Relaxed structures: Zr2Ti2C3

Films of Zr2Ti2C3 with (001) faces were cut to different thicknesses. Each has the bulk's composition, and bare surfaces. Indices refer to the conventional cell of the ordered crystal (C2/m). The in-plane lattice was held at the bulk's, and all atoms relaxed.

Zr2Ti2C3 (C2/m), relaxed in r2SCAN+rVV10:
{"group": "C2/m", "cell": {"a": 10.833, "b": 3.251, "c": 5.465, "beta": 104.35}, "sites": [["C", "2a", 0, 0, 0], ["C", "4i", 0.2494, 0.5, 0.2626], ["Ti", "4i", 0.1434, 0, 0.3532], ["Zr", "4i", 0.1185, 0.5, 0.8631]]}

The (001) surface of Zr2Ti2C3 (C2/m), 5.3 Å film, relaxed in r2SCAN:
7
Lattice="3.256 0 0 -1.628 5.4293 0 0 0 16.7247" pbc="T T F"
Ti 1.628 3.018 6.594
C 0 1.8 6.976
Zr 1.628 0.157 7.605
C 1.628 4.086 8.362
Zr 0 2.586 9.12
C 1.628 0.942 9.749
Ti 1.628 5.153 10.131

The (001) surface of Zr2Ti2C3 (C2/m), 5.3 Å film, relaxed in PBEsol:
7
Lattice="3.2296 0 0 -1.6148 5.378 0 0 0 16.7247" pbc="T T F"
Ti 1.615 2.988 6.603
C 0 1.771 6.974
Zr 1.615 0.154 7.619
C 1.615 4.047 8.362
Zr 0 2.562 9.106
C 1.615 0.945 9.751
Ti 1.615 5.106 10.122

The (001) surface of Zr2Ti2C3 (C2/m), 5.3 Å film, relaxed in r2SCAN+rVV10:
7
Lattice="3.2509 0 0 -1.6255 5.4165 0 0 0 16.7247" pbc="T T F"
Ti 1.625 3.014 6.592
C 0 1.795 6.976
Zr 1.625 0.156 7.605
C 1.625 4.076 8.362
Zr 0 2.58 9.12
C 1.625 0.941 9.749
Ti 1.625 5.139 10.133

The (001) surface of Zr2Ti2C3 (C2/m), 10.5 Å film, relaxed in r2SCAN:
14
Lattice="3.256 0 0 -1.628 5.4293 0 0 0 21.9913" pbc="T T F"
Ti 1.628 3.03 6.596
C 0 1.827 6.953
Zr 1.628 0.208 7.651
C 1.628 4.113 8.309
Zr 0 2.656 9.145
C 1.628 1.034 9.73
Ti 1.628 5.187 10.22
Ti 1.628 1.641 11.772
C 0 0.364 12.261
Zr 0 4.172 12.846
C 1.628 2.715 13.682
Zr 0 1.191 14.34
C 0 5.001 15.038
Ti 1.628 3.798 15.395

The (001) surface of Zr2Ti2C3 (C2/m), 10.5 Å film, relaxed in PBEsol:
14
Lattice="3.2296 0 0 -1.6148 5.378 0 0 0 21.9913" pbc="T T F"
Ti 1.615 2.991 6.618
C 0 1.788 6.976
Zr 1.615 0.19 7.679
C 1.615 4.06 8.33
Zr 0 2.618 9.149
C 1.615 1.017 9.741
Ti 1.615 5.124 10.23
Ti 1.615 1.64 11.762
C 0 0.369 12.251
Zr 0 4.146 12.843
C 1.615 2.703 13.662
Zr 0 1.195 14.312
C 0 4.975 15.015
Ti 1.615 3.772 15.373

The (001) surface of Zr2Ti2C3 (C2/m), 10.5 Å film, relaxed in r2SCAN+rVV10:
14
Lattice="3.2509 0 0 -1.6255 5.4165 0 0 0 21.9913" pbc="T T F"
Ti 1.625 3.024 6.599
C 0 1.819 6.958
Zr 1.625 0.206 7.654
C 1.625 4.102 8.314
Zr 0 2.648 9.151
C 1.625 1.03 9.732
Ti 1.625 5.169 10.223
Ti 1.625 1.643 11.769
C 0 0.366 12.259
Zr 0 4.164 12.841
C 1.625 2.71 13.677
Zr 0 1.19 14.337
C 0 4.992 15.033
Ti 1.625 3.788 15.393

The (001) surface of Zr2Ti2C3 (C2/m), 15.8 Å film, relaxed in r2SCAN:
21
Lattice="3.256 0 0 -1.628 5.4293 0 0 0 27.2578" pbc="T T F"
Ti 1.628 3.038 6.574
C 0 1.834 6.936
Zr 1.628 0.213 7.631
C 1.628 4.122 8.291
Zr 0 2.667 9.117
C 1.628 1.044 9.715
Ti 1.628 5.202 10.206
Ti 1.628 1.668 11.763
C 0 0.39 12.24
Zr 0 4.218 12.9
C 1.628 2.742 13.629
Zr 0 1.266 14.357
C 0 5.094 15.018
Ti 1.628 3.816 15.495
Ti 1.628 0.282 17.052
C 1.628 4.441 17.542
Zr 0 2.817 18.141
C 1.628 1.362 18.967
Zr 1.628 5.271 19.627
C 0 3.65 20.322
Ti 1.628 2.446 20.684

The (001) surface of Zr2Ti2C3 (C2/m), 15.8 Å film, relaxed in PBEsol:
21
Lattice="3.2296 0 0 -1.6148 5.378 0 0 0 27.2578" pbc="T T F"
Ti 1.615 2.992 6.617
C 0 1.787 6.977
Zr 1.615 0.188 7.678
C 1.615 4.062 8.331
Zr 0 2.62 9.142
C 1.615 1.018 9.743
Ti 1.615 5.131 10.233
Ti 1.615 1.654 11.77
C 0 0.382 12.251
Zr 0 4.179 12.908
C 1.615 2.716 13.629
Zr 0 1.254 14.35
C 0 5.05 15.007
Ti 1.615 3.779 15.488
Ti 1.615 0.301 17.025
C 1.615 4.414 17.514
Zr 0 2.812 18.115
C 1.615 1.371 18.927
Zr 1.615 5.245 19.58
C 0 3.645 20.281
Ti 1.615 2.441 20.64

The (001) surface of Zr2Ti2C3 (C2/m), 15.8 Å film, relaxed in r2SCAN+rVV10:
21
Lattice="3.2509 0 0 -1.6255 5.4165 0 0 0 27.2578" pbc="T T F"
Ti 1.625 3.03 6.582
C 0 1.825 6.946
Zr 1.625 0.209 7.64
C 1.625 4.109 8.301
Zr 0 2.658 9.128
C 1.625 1.037 9.723
Ti 1.625 5.183 10.214
Ti 1.625 1.667 11.765
C 0 0.39 12.243
Zr 0 4.208 12.899
C 1.625 2.736 13.629
Zr 0 1.263 14.359
C 0 5.082 15.015
Ti 1.625 3.804 15.493
Ti 1.625 0.288 17.044
C 1.625 4.434 17.535
Zr 0 2.814 18.129
C 1.625 1.363 18.957
Zr 1.625 5.262 19.618
C 0 3.646 20.312
Ti 1.625 2.441 20.675
